Relaxed structures: Zn2SSe

Films of Zn2SSe with (11-20) faces were cut to different thicknesses. Each has the bulk's composition, and bare surfaces. The in-plane lattice was held at the bulk's, and all atoms relaxed.

The (11-20) surface of Zn2SSe (P3m1), 9.9 Å film, relaxed in PBE (GPAW):
20
Lattice="6.475 0 0 0 6.8281 0 0 0 20.8845" pbc="T T F"
Se 4.068 1.267 6.241
S 0.821 5.646 6.5
Zn 3.008 6.068 6.906
Zn 6.283 0.791 7.011
Zn 3.241 2.221 8.351
Se 4.115 4.536 8.43
Zn 0.149 4.554 8.448
S 0.859 2.263 8.492
Zn 0.131 1.117 10.442
Se 4.101 1.149 10.442
S 0.865 5.665 10.442
Zn 3.238 5.657 10.442
S 0.859 2.263 12.392
Zn 0.149 4.554 12.436
Zn 3.241 2.221 12.534
Se 4.115 4.536 12.455
Zn 6.283 0.791 13.873
Zn 3.008 6.068 13.979
S 0.821 5.646 14.384
Se 4.068 1.267 14.644
